Relaxed structures: Hf3Ru4Fe

One point defect at a time was put into Hf3Ru4Fe: Fe vacancy; Hf vacancy (8-fold site); Ru-on-Hf antisite (8-fold site). The perfect cell has 32 atoms. Its lattice was held, and the atoms relaxed.

Hf3Ru4Fe (P4/mmm), spin-polarized, relaxed in r2SCAN:
{"group": "P4/mmm", "cell": {"a": 3.194, "c": 12.535}, "sites": [["Fe", "1b", 0, 0, 0.5], ["Hf", "1a", 0, 0, 0], ["Hf", "2g", 0, 0, 0.261], ["Ru", "2h", 0.5, 0.5, 0.1286], ["Ru", "2h", 0.5, 0.5, 0.3862]]}

A neutral Fe vacancy in Hf3Ru4Fe (P4/mmm), 32-atom cell, spin-polarized, relaxed in r2SCAN:
{"group": "I4/mmm", "cell": {"a": 6.388, "c": 25.071}, "sites": [["Fe", "2b", 0, 0, 0.5], ["Fe", "4c", 0, 0.5, 0], ["Hf", "4d", 0, 0.5, 0.25], ["Hf", "4e", 0, 0, 0.1159], ["Hf", "4e", 0, 0, 0.2498], ["Hf", "4e", 0, 0, 0.3821], ["Hf", "8g", 0, 0.5, 0.1188], ["Ru", "16m", 0.2474, 0.2474, 0.4436], ["Ru", "16m", 0.2491, 0.2491, 0.1854]]}

A neutral Fe vacancy in Hf3Ru4Fe (P4/mmm), 32-atom cell, spin-polarized, relaxed in PBEsol:
{"group": "I4/mmm", "cell": {"a": 6.344, "c": 24.834}, "sites": [["Fe", "2b", 0, 0, 0.5], ["Fe", "4c", 0, 0.5, 0], ["Hf", "4d", 0, 0.5, 0.25], ["Hf", "4e", 0, 0, 0.1157], ["Hf", "4e", 0, 0, 0.2499], ["Hf", "4e", 0, 0, 0.3825], ["Hf", "8g", 0, 0.5, 0.1184], ["Ru", "16m", 0.2484, 0.2484, 0.4448], ["Ru", "16m", 0.2491, 0.2491, 0.185]]}

A neutral Hf vacancy (8-fold site) in Hf3Ru4Fe (P4/mmm), 32-atom cell, spin-polarized, relaxed in r2SCAN:
{"group": "I4/mmm", "cell": {"a": 6.388, "c": 25.071}, "sites": [["Fe", "4d", 0, 0.5, 0.25], ["Fe", "4e", 0, 0, 0.2498], ["Hf", "2b", 0, 0, 0.5], ["Hf", "4c", 0, 0.5, 0], ["Hf", "4e", 0, 0, 0.1257], ["Hf", "4e", 0, 0, 0.3716], ["Hf", "8g", 0, 0.5, 0.1293], ["Ru", "16m", 0.2487, 0.2487, 0.4356], ["Ru", "16m", 0.2489, 0.2489, 0.1929]]}

A neutral Hf vacancy (8-fold site) in Hf3Ru4Fe (P4/mmm), 32-atom cell, spin-polarized, relaxed in PBEsol:
{"group": "I4/mmm", "cell": {"a": 6.344, "c": 24.834}, "sites": [["Fe", "4d", 0, 0.5, 0.25], ["Fe", "4e", 0, 0, 0.2499], ["Hf", "2b", 0, 0, 0.5], ["Hf", "4c", 0, 0.5, 0], ["Hf", "4e", 0, 0, 0.1256], ["Hf", "4e", 0, 0, 0.3712], ["Hf", "8g", 0, 0.5, 0.1295], ["Ru", "16m", 0.2483, 0.2483, 0.1937], ["Ru", "16m", 0.2489, 0.2489, 0.4354]]}

A neutral Ru-on-Hf antisite (8-fold site) in Hf3Ru4Fe (P4/mmm), 32-atom cell, spin-polarized, relaxed in r2SCAN:
{"group": "I4/mmm", "cell": {"a": 6.388, "c": 25.071}, "sites": [["Fe", "4d", 0, 0.5, 0.25], ["Fe", "4e", 0, 0, 0.2491], ["Hf", "2b", 0, 0, 0.5], ["Hf", "4c", 0, 0.5, 0], ["Hf", "4e", 0, 0, 0.1269], ["Hf", "4e", 0, 0, 0.3684], ["Hf", "8g", 0, 0.5, 0.1303], ["Ru", "2a", 0, 0, 0], ["Ru", "16m", 0.2492, 0.2492, 0.1927], ["Ru", "16m", 0.2496, 0.2496, 0.4364]]}

A neutral Ru-on-Hf antisite (8-fold site) in Hf3Ru4Fe (P4/mmm), 32-atom cell, spin-polarized, relaxed in PBEsol:
{"group": "I4/mmm", "cell": {"a": 6.344, "c": 24.834}, "sites": [["Fe", "4d", 0, 0.5, 0.25], ["Fe", "4e", 0, 0, 0.2491], ["Hf", "2b", 0, 0, 0.5], ["Hf", "4c", 0, 0.5, 0], ["Hf", "4e", 0, 0, 0.1272], ["Hf", "4e", 0, 0, 0.3679], ["Hf", "8g", 0, 0.5, 0.1308], ["Ru", "2a", 0, 0, 0], ["Ru", "16m", 0.249, 0.249, 0.1934], ["Ru", "16m", 0.2493, 0.2493, 0.436]]}
